Crystal record: SrGa2Al2 (Imm2)

The starting structure is that of EuGa4 (I4/mmm), with half of the Ga replaced by Al and Eu replaced by Sr in one ordered arrangement.

PBEsol: plane-wave DFT (GPAW), gave the structure
PET-OMAD-S: machine-learned potential, relaxed for itself

Computing times, on virtual CPUs of a shared server
Method | k-points | One run
PBEsol (GPAW) | 9×9×9 | 1.8 min on 2 CPUs
PET-OMAD-S | n/a | under 1 s on 1 CPU
One run is the wall time to compute the 5-atom cell from scratch, at fixed geometry with those k-points, plus any analysis of its bands, orbitals and charges, which differs between methods.

The density of states is a broadened average over interpolated bands, and can be 20% or more from the value at the Fermi level itself.

The crystal is orthorhombic (Imm2). Its primitive cell in POSCAR format:
SrGa2Al2
1.0
0 -4.368 0
4.4571 0 0
-2.2285 -2.184 5.4649
Al Ga Sr
2 2 1
Direct
0.3828 0.6172 0.2343
0.2499 0.2501 0.5002
0.7483 0.7517 0.5034
0.6154 0.3846 0.7692
0.0035 0.9965 0.9929

Property | PBEsol | PET-OMAD-S
Formation energy (eV/atom) | −0.333 | −0.340
Volume per atom (Å³) | 21.28 | 20.94
Density of states at E_F (states/eV per atom) | 0.23 | n/a

It has no band gap in PBEsol.

At 0 K, PET-OMAD-S finds it unstable against strain.